Ba2GeSi (Amm2)

The starting structure is that of BaGe (Cmcm), with half of the Ge replaced by Si in one ordered arrangement.

Method
The geometry is from PBEsol (GPAW, 350 eV cutoff) under symmetry constraints. Values from the machine-learned potential MACE-MPA-0 follow a separate relaxation.

Computing times, on virtual CPUs of a shared server
Method | k-points | One run
PBEsol (GPAW) | 9×8×8 | 88 s on 2 CPUs
MACE-MPA-0 | n/a | under 1 s on 1 CPU
One run is the wall time to compute the 4-atom cell from scratch, at fixed geometry with those k-points, plus any analysis of its bands, orbitals and charges, which differs between methods.

The density of states is a broadened average over interpolated bands, and can be 20% or more from the value at the Fermi level itself. The Fermi velocity is from interpolated bands, which at times puts it 10 to 20% too low.

Properties
Property | PBEsol | MACE-MPA-0
Formation energy (eV/atom) | −0.551 | −0.498
Volume per atom (Å³) | 31.11 | 32.59
Bulk modulus (GPa) | n/a | 30
Density of states at E_F (states/eV per atom) | 0.35 | n/a
Mean Fermi velocity (10⁵ m/s) | 3.0 | n/a

It has no band gap in PBEsol. With 11×10×10 k-points in place of 9×8×8, PBEsol gives a mean Fermi velocity of 3.4 × 10⁵ m/s.

Stability
At 0 K, MACE-MPA-0 finds no imaginary vibration in a supercell of 64 atoms.

Structure
The crystal is orthorhombic, Amm2 (No. 38), with a = 4.168 Å, b = 4.984 Å, c = 11.980 Å. Its sites are Si 2b (1/2, 0, 0.5611); Ge 2a (0, 0, 0.4388); Ba 2a (0, 0, 0.1403), 2b (1/2, 0, 0.8598).